Relaxed structures: Mg4YPt2

One point defect at a time was put into Mg4YPt2: Mg-on-Y antisite; Pt vacancy; B interstitial. The perfect cell has 28 atoms. Its lattice was held, and the atoms relaxed.

A neutral Mg-on-Y antisite in Mg4YPt2 (P42/mnm), 28-atom cell, relaxed in r2SCAN:
{"group": "Immm", "cell": {"a": 8.914, "b": 11.22, "c": 11.22}, "sites": [["Mg", "2a", 0, 0, 0], ["Mg", "8l", 0, 0.1231, 0.3011], ["Mg", "8l", 0, 0.3741, 0.2208], ["Mg", "16o", 0.242, 0.2068, 0.1239], ["Pt", "4g", 0, 0.2799, 0], ["Pt", "4h", 0, 0.2515, 0.5], ["Pt", "8m", 0.2483, 0, 0.2424], ["Y", "2b", 0, 0.5, 0.5], ["Y", "4f", 0.2173, 0.5, 0]]}

A neutral Mg-on-Y antisite in Mg4YPt2 (P42/mnm), 28-atom cell, relaxed in PBEsol:
{"group": "Immm", "cell": {"a": 8.912, "b": 11.152, "c": 11.152}, "sites": [["Mg", "2a", 0, 0, 0], ["Mg", "8l", 0, 0.2227, 0.3741], ["Mg", "8l", 0, 0.3023, 0.1226], ["Mg", "16o", 0.2415, 0.1238, 0.2077], ["Pt", "4i", 0, 0, 0.2826], ["Pt", "4j", 0, 0.5, 0.2529], ["Pt", "8n", 0.2481, 0.2425, 0], ["Y", "2b", 0, 0.5, 0.5], ["Y", "4f", 0.2145, 0, 0.5]]}

A neutral Pt vacancy in Mg4YPt2 (P42/mnm), 28-atom cell, relaxed in r2SCAN:
{"group": "Imm2", "cell": {"a": 8.914, "b": 11.22, "c": 11.22}, "sites": [["Mg", "4d", 0, 0.1949, 0.3803], ["Mg", "4d", 0, 0.1989, 0.6268], ["Mg", "4d", 0, 0.2779, 0.1266], ["Mg", "4d", 0, 0.2831, 0.8766], ["Mg", "8e", 0.2408, 0.3738, 0.291], ["Mg", "8e", 0.243, 0.3758, 0.7094], ["Pt", "2a", 0, 0, 0.2478], ["Pt", "2b", 0, 0.5, 0.2204], ["Pt", "2b", 0, 0.5, 0.7789], ["Pt", "8e", 0.2464, 0.2631, 0.5008], ["Y", "2a", 0, 0, 0.0012], ["Y", "2b", 0, 0.5, 0.4971], ["Y", "4c", 0.217, 0.5, 0.9962]]}

A neutral Pt vacancy in Mg4YPt2 (P42/mnm), 28-atom cell, relaxed in PBEsol:
{"group": "Imm2", "cell": {"a": 8.912, "b": 11.152, "c": 11.152}, "sites": [["Mg", "4d", 0, 0.1916, 0.3723], ["Mg", "4d", 0, 0.1918, 0.619], ["Mg", "4d", 0, 0.2749, 0.8731], ["Mg", "4d", 0, 0.2817, 0.1234], ["Mg", "8e", 0.2396, 0.374, 0.7087], ["Mg", "8e", 0.2414, 0.3758, 0.2907], ["Pt", "2a", 0, 0, 0.7574], ["Pt", "2b", 0, 0.5, 0.2193], ["Pt", "2b", 0, 0.5, 0.7821], ["Pt", "8e", 0.2455, 0.2616, 0.499], ["Y", "2a", 0, 0, 0.0015], ["Y", "2b", 0, 0.5, 0.5019], ["Y", "4c", 0.2132, 0.5, 0.0027]]}

A neutral B interstitial in Mg4YPt2 (P42/mnm), 28-atom cell, relaxed in r2SCAN:
{"group": "Imm2", "cell": {"a": 8.914, "b": 11.22, "c": 11.22}, "sites": [["B", "2a", 0, 0, 0.2468], ["Mg", "4d", 0, 0.1203, 0.0212], ["Mg", "4d", 0, 0.1204, 0.4744], ["Mg", "4d", 0, 0.3759, 0.9726], ["Mg", "4d", 0, 0.3763, 0.5276], ["Mg", "8e", 0.2438, 0.2787, 0.3697], ["Mg", "8e", 0.245, 0.2784, 0.1277], ["Pt", "4c", 0.2456, 0.5, 0.4547], ["Pt", "4c", 0.2467, 0.5, 0.0421], ["Pt", "4d", 0, 0.1805, 0.2476], ["Pt", "4d", 0, 0.2864, 0.7498], ["Y", "2a", 0, 0, 0.748], ["Y", "2b", 0, 0.5, 0.25], ["Y", "4c", 0.2085, 0.5, 0.7509]]}

A neutral B interstitial in Mg4YPt2 (P42/mnm), 28-atom cell, relaxed in PBEsol:
{"group": "Imm2", "cell": {"a": 8.912, "b": 11.152, "c": 11.152}, "sites": [["B", "2b", 0, 0.5, 0.7573], ["Mg", "4d", 0, 0.1233, 0.4704], ["Mg", "4d", 0, 0.124, 0.0243], ["Mg", "4d", 0, 0.3798, 0.9823], ["Mg", "4d", 0, 0.3798, 0.5272], ["Mg", "8e", 0.2424, 0.222, 0.6306], ["Mg", "8e", 0.2462, 0.2228, 0.8724], ["Pt", "4c", 0.2446, 0, 0.5466], ["Pt", "4c", 0.2479, 0, 0.9577], ["Pt", "4d", 0, 0.2134, 0.2478], ["Pt", "4d", 0, 0.3185, 0.755], ["Y", "2a", 0, 0, 0.7475], ["Y", "2b", 0, 0.5, 0.2542], ["Y", "4c", 0.2086, 0, 0.2453]]}
